Relaxed structures: W6Mo

In W6Mo, a fraction x of the Mo atoms was replaced by Ta. Every composition used one cell of 14 atoms with 2 of these sites, and the atoms and the lattice relaxed.

W6Mo (P-1), relaxed in r2SCAN (our DFT code):
{"group": "P-1", "cell": {"a": 2.742, "b": 4.481, "c": 9.364, "alpha": 103.82, "beta": 95.69, "gamma": 90.02}, "sites": [["Mo", "1a", 0, 0, 0], ["W", "2i", 0.1431, 0.7142, 0.4285], ["W", "2i", 0.2837, 0.4286, 0.8573], ["W", "2i", 0.4288, 0.1427, 0.2854]]}

W6Mo (P-1), relaxed in PBEsol (our DFT code):
{"group": "P-1", "cell": {"a": 2.727, "b": 4.458, "c": 9.322, "alpha": 103.83, "beta": 95.66, "gamma": 90.04}, "sites": [["Mo", "1a", 0, 0, 0], ["W", "2i", 0.1431, 0.7142, 0.4284], ["W", "2i", 0.2838, 0.4288, 0.8575], ["W", "2i", 0.4288, 0.1426, 0.2852]]}

W6Mo (P-1), relaxed in PBE (SIESTA):
{"group": "P-1", "cell": {"a": 2.757, "b": 4.503, "c": 9.419, "alpha": 76.18, "beta": 84.35, "gamma": 89.99}, "sites": [["Mo", "1a", 0, 0, 0], ["W", "2i", 0.143, 0.7142, 0.5716], ["W", "2i", 0.2838, 0.4287, 0.1426], ["W", "2i", 0.4287, 0.1427, 0.7147]]}

W12TaMo (P-1), relaxed in PBEsol (our DFT code):
{"group": "P-1", "cell": {"a": 5.235, "b": 5.238, "c": 9.361, "alpha": 81.22, "beta": 75.27, "gamma": 62.91}, "sites": [["Mo", "1e", 0.5, 0.5, 0], ["Ta", "1a", 0, 0, 0], ["W", "2i", 0.0711, 0.2149, 0.429], ["W", "2i", 0.1451, 0.4301, 0.8562], ["W", "2i", 0.2123, 0.6447, 0.2861], ["W", "2i", 0.2877, 0.8561, 0.7123], ["W", "2i", 0.358, 0.0732, 0.1441], ["W", "2i", 0.4294, 0.2857, 0.5707]]}

W12TaMo (P-1), relaxed in PBE (SIESTA):
{"group": "P-1", "cell": {"a": 5.293, "b": 5.295, "c": 9.455, "alpha": 81.21, "beta": 75.26, "gamma": 62.87}, "sites": [["Mo", "1e", 0.5, 0.5, 0], ["Ta", "1a", 0, 0, 0], ["W", "2i", 0.0711, 0.2149, 0.429], ["W", "2i", 0.1452, 0.4302, 0.8561], ["W", "2i", 0.2122, 0.6448, 0.2861], ["W", "2i", 0.2876, 0.8562, 0.7122], ["W", "2i", 0.3581, 0.0732, 0.1442], ["W", "2i", 0.4294, 0.2858, 0.5707]]}

W6Ta (P-1), relaxed in r2SCAN (our DFT code):
{"group": "P-1", "cell": {"a": 2.759, "b": 4.498, "c": 9.419, "alpha": 103.77, "beta": 95.56, "gamma": 90.08}, "sites": [["Ta", "1a", 0, 0, 0], ["W", "2i", 0.1441, 0.7149, 0.43], ["W", "2i", 0.288, 0.4272, 0.8543], ["W", "2i", 0.4353, 0.1442, 0.2885]]}

W6Ta (P-1), relaxed in PBEsol (our DFT code):
{"group": "P-1", "cell": {"a": 2.745, "b": 4.477, "c": 9.375, "alpha": 103.81, "beta": 95.55, "gamma": 90.06}, "sites": [["Ta", "1a", 0, 0, 0], ["W", "2i", 0.1443, 0.7149, 0.4299], ["W", "2i", 0.2872, 0.4273, 0.8545], ["W", "2i", 0.4349, 0.1442, 0.2883]]}

W6Ta (P-1), relaxed in PBE (SIESTA):
{"group": "P-1", "cell": {"a": 2.775, "b": 4.524, "c": 9.472, "alpha": 103.8, "beta": 95.6, "gamma": 90.03}, "sites": [["Ta", "1a", 0, 0, 0], ["W", "2i", 0.1439, 0.715, 0.4299], ["W", "2i", 0.2878, 0.4273, 0.8545], ["W", "2i", 0.4347, 0.1441, 0.2882]]}
